Relaxed structures: HfSn2

Films of HfSn2 with (0001) faces were cut to different thicknesses. Each has the bulk's composition, and bare surfaces. The in-plane lattice was held at the bulk's, and all atoms relaxed.

HfSn2 (P6222), relaxed in PBE (Quantum ESPRESSO):
{"group": "P6_222", "cell": {"a": 5.533, "c": 7.698}, "sites": [["Hf", "3c", 0, 0.5, "2/3"], ["Sn", "6i", 0.1678, 0.3356, 0]]}

The (0001) surface of HfSn2 (P6222), 5.1 Å film, relaxed in PBE (Quantum ESPRESSO):
6
Lattice="5.5361 0 0 -2.7681 4.7944 0 0 0 15.5643" pbc="T T F"
Sn -0.136 1.519 6.367
Sn 2.904 3.275 6.367
Hf 2.768 0 6.879
Hf 1.384 2.397 8.685
Sn 4.288 0.878 9.197
Sn -1.52 3.917 9.197

The (0001) surface of HfSn2 (P6222), 7.7 Å film, relaxed in PBE (Quantum ESPRESSO):
9
Lattice="5.5361 0 0 -2.7681 4.7944 0 0 0 18.1287" pbc="T T F"
Sn 0.041 1.647 6.358
Sn 2.727 3.147 6.358
Hf 2.768 0 6.661
Sn 4.169 0.789 9.064
Hf 1.384 2.397 9.064
Sn -1.401 4.005 9.064
Hf -1.384 2.397 11.467
Sn 1.406 0.859 11.771
Sn 1.362 3.936 11.771

The (0001) surface of HfSn2 (P6222), 10.3 Å film, relaxed in PBE (Quantum ESPRESSO):
12
Lattice="5.5361 0 0 -2.7681 4.7944 0 0 0 20.693" pbc="T T F"
Sn 0.065 1.658 6.355
Sn 2.703 3.137 6.355
Hf 2.768 0 6.646
Sn 4.155 0.816 9.048
Sn -1.387 3.979 9.048
Hf 1.384 2.397 9.091
Sn 1.381 0.816 11.645
Hf -1.384 2.397 11.602
Sn 1.387 3.979 11.645
Hf 2.768 0 14.047
Sn -0.065 1.658 14.338
Sn 2.833 3.137 14.338

The (0001) surface of HfSn2 (P6222), 12.8 Å film, relaxed in PBE (Quantum ESPRESSO):
15
Lattice="5.5361 0 0 -2.7681 4.7944 0 0 0 23.2573" pbc="T T F"
Sn 0.054 1.651 6.347
Sn 2.714 3.143 6.347
Hf 2.768 0 6.643
Sn 4.172 0.821 9.042
Sn -1.404 3.974 9.042
Hf 1.384 2.397 9.067
Sn 1.405 0.811 11.629
Hf -1.384 2.397 11.629
Sn 1.363 3.983 11.629
Hf 2.768 0 14.191
Sn -0.029 1.591 14.215
Sn 2.797 3.203 14.215
Hf 1.384 2.397 16.615
Sn 4.079 0.778 16.91
Sn -1.311 4.016 16.91
